Relaxed structures: SnSe

The outermost plane of Se on both faces of a (110) film of SnSe was replaced by S or Te. The film has 10 atoms in its cell. They relaxed, at the in-plane lattice that an earlier step gave it.

A (110) film of SnSe, about 11 Å thick, relaxed in PBEsol (VASP):
10
Lattice="4.2053 0 0 0 5.9472 0 0 0 21.5189" pbc="T T F"
Se 2.103 0 6.702
Sn 2.103 2.974 6.685
Sn 0 0 8.589
Se 0 2.974 8.581
Se 2.103 0 10.759
Sn 2.103 2.974 10.759
Sn 0 0 12.93
Se 0 2.974 12.938
Se 2.103 0 14.817
Sn 2.103 2.974 14.834

A (110) film of SnSe, about 11 Å thick, relaxed in LDA (CP2K):
10
Lattice="4.2053 0 0 0 5.9472 0 0 0 21.5189" pbc="T T F"
Sn 2.103 2.974 6.739
Se 2.103 0 6.763
Sn 0 0 8.618
Se 0 2.974 8.612
Se 2.103 0 10.759
Sn 2.103 2.974 10.759
Sn 0 0 12.901
Se 0 2.974 12.907
Se 2.103 0 14.756
Sn 2.103 2.974 14.78

A (110) film of SnSe, about 11 Å thick, with S for the outermost Se, relaxed in PBEsol (VASP):
10
Lattice="4.2053 0 0 0 5.9472 0 0 0 21.1493" pbc="T T F"
Sn 2.103 2.974 6.517
S 2.103 0 6.677
Sn 0 0 8.382
Se 0 2.974 8.397
Se 2.103 0 10.575
Sn 2.103 2.974 10.575
Sn 0 0 12.767
Se 0 2.974 12.753
S 2.103 0 14.473
Sn 2.103 2.974 14.632

A (110) film of SnSe, about 11 Å thick, with S for the outermost Se, relaxed in LDA (CP2K):
10
Lattice="4.2053 0 0 0 5.9472 0 0 0 21.1493" pbc="T T F"
Sn 2.103 2.974 6.566
S 2.103 0 6.736
Sn 0 0 8.413
Se 0 2.974 8.425
Se 2.103 0 10.575
Sn 2.103 2.974 10.575
Sn 0 0 12.736
Se 0 2.974 12.724
S 2.103 0 14.413
Sn 2.103 2.974 14.583

A (110) film of SnSe, about 11 Å thick, with Te for the outermost Se, relaxed in PBEsol (VASP):
10
Lattice="4.2053 0 0 0 5.9472 0 0 0 21.1493" pbc="T T F"
Te 2.103 0 6.146
Sn 2.103 2.974 6.568
Sn 0 0 8.388
Se 0 2.974 8.454
Se 2.103 0 10.575
Sn 2.103 2.974 10.575
Se 0 2.974 12.695
Sn 0 0 12.762
Sn 2.103 2.974 14.581
Te 2.103 0 15.004

A (110) film of SnSe, about 11 Å thick, with Te for the outermost Se, relaxed in LDA (CP2K):
10
Lattice="4.2053 0 0 0 5.9472 0 0 0 21.1493" pbc="T T F"
Te 2.103 0 6.229
Sn 2.103 2.974 6.617
Sn 0 0 8.424
Se 0 2.974 8.477
Se 2.103 0 10.575
Sn 2.103 2.974 10.575
Sn 0 0 12.725
Se 0 2.974 12.672
Sn 2.103 2.974 14.532
Te 2.103 0 14.92
